Relaxed structures: Rb4PtAs2

In Rb4PtAs2, one As atom in 8 was replaced by P, Sn or Te. All runs used one cell of 28 atoms, in which the atoms and the lattice relaxed.

Rb4PtAs2 (R-3m), relaxed in HSE06:
{"group": "R-3m", "cell": {"a": 5.916, "c": 28.282}, "sites": [["As", "6c", 0, 0, 0.0824], ["Pt", "3a", 0, 0, 0], ["Rb", "6c", 0, 0, 0.2087], ["Rb", "6c", 0, 0, 0.3695]]}

P substituting for As in Rb4PtAs2 (R-3m), 1 in 8, relaxed in r2SCAN:
{"group": "R3m", "cell": {"a": 11.726, "c": 28.096}, "sites": [["As", "3a", 0, 0, 0.9195], ["As", "9b", 0.001, 0.5005, 0.9164], ["As", "9b", 0.167, 0.3341, 0.4165], ["P", "3a", 0, 0, 0.0823], ["Pt", "3a", 0, 0, 0.0033], ["Pt", "9b", 0.1667, 0.3335, 0.3331], ["Rb", "3a", 0, 0, 0.2071], ["Rb", "3a", 0, 0, 0.3691], ["Rb", "3a", 0, 0, 0.6315], ["Rb", "3a", 0, 0, 0.7923], ["Rb", "9b", 0.0008, 0.5004, 0.209], ["Rb", "9b", 0.0037, 0.5018, 0.79], ["Rb", "9b", 0.1668, 0.3337, 0.7024], ["Rb", "9b", 0.1673, 0.3346, 0.9643]]}

P substituting for As in Rb4PtAs2 (R-3m), 1 in 8, relaxed in PBEsol:
{"group": "R3m", "cell": {"a": 11.588, "c": 27.812}, "sites": [["As", "3a", 0, 0, 0.9189], ["As", "9b", 0.001, 0.5005, 0.9157], ["As", "9b", 0.167, 0.334, 0.4171], ["P", "3a", 0, 0, 0.083], ["Pt", "3a", 0, 0, 0.0033], ["Pt", "9b", 0.1667, 0.3335, 0.3331], ["Rb", "3a", 0, 0, 0.2071], ["Rb", "3a", 0, 0, 0.3698], ["Rb", "3a", 0, 0, 0.631], ["Rb", "3a", 0, 0, 0.7922], ["Rb", "9b", 0.0009, 0.5005, 0.2091], ["Rb", "9b", 0.004, 0.502, 0.7898], ["Rb", "9b", 0.1669, 0.3338, 0.7031], ["Rb", "9b", 0.1673, 0.3345, 0.9637]]}

P substituting for As in Rb4PtAs2 (R-3m), 1 in 8, relaxed in HSE06:
{"group": "R3m", "cell": {"a": 11.818, "c": 28.156}, "sites": [["As", "3a", 0, 0, 0.9203], ["As", "9b", 0.001, 0.5005, 0.9169], ["As", "9b", 0.1671, 0.3342, 0.4159], ["P", "3a", 0, 0, 0.0818], ["Pt", "3a", 0, 0, 0.0034], ["Pt", "9b", 0.1667, 0.3335, 0.3331], ["Rb", "3a", 0, 0, 0.2069], ["Rb", "3a", 0, 0, 0.3701], ["Rb", "3a", 0, 0, 0.6307], ["Rb", "3a", 0, 0, 0.7925], ["Rb", "9b", 0.0013, 0.5006, 0.2087], ["Rb", "9b", 0.0037, 0.5019, 0.7902], ["Rb", "9b", 0.1668, 0.3336, 0.7032], ["Rb", "9b", 0.1674, 0.3349, 0.9634]]}

Sn substituting for As in Rb4PtAs2 (R-3m), 1 in 8, relaxed in r2SCAN:
{"group": "R3m", "cell": {"a": 11.795, "c": 28.599}, "sites": [["As", "3a", 0, 0, 0.9136], ["As", "9b", 0.0017, 0.5009, 0.0824], ["As", "9b", 0.1686, 0.3372, 0.2518], ["Pt", "3a", 0, 0, 0.9951], ["Pt", "9b", 0.0007, 0.5003, 0.0005], ["Rb", "3a", 0, 0, 0.2169], ["Rb", "3a", 0, 0, 0.3682], ["Rb", "3a", 0, 0, 0.6285], ["Rb", "3a", 0, 0, 0.7882], ["Rb", "9b", 0.0012, 0.5006, 0.6327], ["Rb", "9b", 0.0078, 0.5039, 0.3648], ["Rb", "9b", 0.1692, 0.3385, 0.5418], ["Rb", "9b", 0.1734, 0.3467, 0.1283], ["Sn", "3a", 0, 0, 0.0827]]}

Sn substituting for As in Rb4PtAs2 (R-3m), 1 in 8, relaxed in PBEsol:
{"group": "R3m", "cell": {"a": 11.655, "c": 28.318}, "sites": [["As", "3a", 0, 0, 0.9128], ["As", "9b", 0.0018, 0.5009, 0.083], ["As", "9b", 0.1684, 0.3369, 0.2512], ["Pt", "3a", 0, 0, 0.995], ["Pt", "9b", 0.0004, 0.5002, 0.0005], ["Rb", "3a", 0, 0, 0.2164], ["Rb", "3a", 0, 0, 0.3685], ["Rb", "3a", 0, 0, 0.6279], ["Rb", "3a", 0, 0, 0.7881], ["Rb", "9b", 0.0017, 0.5008, 0.6322], ["Rb", "9b", 0.0069, 0.5035, 0.3656], ["Rb", "9b", 0.1693, 0.3385, 0.542], ["Rb", "9b", 0.1731, 0.3462, 0.1282], ["Sn", "3a", 0, 0, 0.0834]]}

Sn substituting for As in Rb4PtAs2 (R-3m), 1 in 8, relaxed in HSE06:
{"group": "R3m", "cell": {"a": 11.89, "c": 28.654}, "sites": [["As", "3a", 0, 0, 0.9141], ["As", "9b", 0.0016, 0.5008, 0.082], ["As", "9b", 0.1683, 0.3366, 0.2524], ["Pt", "3a", 0, 0, 0.995], ["Pt", "9b", 0.0004, 0.5002, 0.0006], ["Rb", "3a", 0, 0, 0.2164], ["Rb", "3a", 0, 0, 0.3688], ["Rb", "3a", 0, 0, 0.6266], ["Rb", "3a", 0, 0, 0.7883], ["Rb", "9b", 0.0011, 0.5005, 0.6318], ["Rb", "9b", 0.0091, 0.5045, 0.3655], ["Rb", "9b", 0.1699, 0.3398, 0.5418], ["Rb", "9b", 0.1737, 0.3475, 0.1288], ["Sn", "3a", 0, 0, 0.0818]]}

Te substituting for As in Rb4PtAs2 (R-3m), 1 in 8, relaxed in r2SCAN:
{"group": "R3m", "cell": {"a": 11.758, "c": 28.462}, "sites": [["As", "3a", 0, 0, 0.9119], ["As", "9b", 0.001, 0.5005, 0.0825], ["As", "9b", 0.1677, 0.3353, 0.2515], ["Pt", "3a", 0, 0, 0.9941], ["Pt", "9b", 0.0004, 0.5002, 0.0003], ["Rb", "3a", 0, 0, 0.214], ["Rb", "3a", 0, 0, 0.3669], ["Rb", "3a", 0, 0, 0.6319], ["Rb", "3a", 0, 0, 0.7906], ["Rb", "9b", 0.0048, 0.5024, 0.6304], ["Rb", "9b", 0.1672, 0.3344, 0.7016], ["Rb", "9b", 0.1678, 0.3356, 0.542], ["Rb", "9b", 0.1714, 0.3427, 0.1265], ["Te", "3a", 0, 0, 0.0865]]}

Te substituting for As in Rb4PtAs2 (R-3m), 1 in 8, relaxed in PBEsol:
{"group": "R3m", "cell": {"a": 11.617, "c": 28.168}, "sites": [["As", "3a", 0, 0, 0.9114], ["As", "9b", 0.0009, 0.5005, 0.0833], ["As", "9b", 0.1675, 0.335, 0.2508], ["Pt", "3a", 0, 0, 0.9942], ["Pt", "9b", 0.0003, 0.5001, 0.0003], ["Rb", "3a", 0, 0, 0.2137], ["Rb", "3a", 0, 0, 0.3675], ["Rb", "3a", 0, 0, 0.631], ["Rb", "3a", 0, 0, 0.7903], ["Rb", "9b", 0.0045, 0.5023, 0.6299], ["Rb", "9b", 0.1669, 0.3338, 0.7022], ["Rb", "9b", 0.1678, 0.3356, 0.5422], ["Rb", "9b", 0.1713, 0.3426, 0.1263], ["Te", "3a", 0, 0, 0.0866]]}

Te substituting for As in Rb4PtAs2 (R-3m), 1 in 8, relaxed in HSE06:
{"group": "R3m", "cell": {"a": 11.847, "c": 28.512}, "sites": [["As", "3a", 0, 0, 0.9122], ["As", "9b", 0.0013, 0.5006, 0.0819], ["As", "9b", 0.1676, 0.3351, 0.2521], ["Pt", "3a", 0, 0, 0.9945], ["Pt", "9b", 0.0004, 0.5002, 0.0003], ["Rb", "3a", 0, 0, 0.2135], ["Rb", "3a", 0, 0, 0.3671], ["Rb", "3a", 0, 0, 0.6314], ["Rb", "3a", 0, 0, 0.7911], ["Rb", "9b", 0.0069, 0.5034, 0.6292], ["Rb", "9b", 0.1681, 0.3362, 0.7027], ["Rb", "9b", 0.1685, 0.337, 0.542], ["Rb", "9b", 0.1707, 0.3413, 0.1264], ["Te", "3a", 0, 0, 0.0865]]}
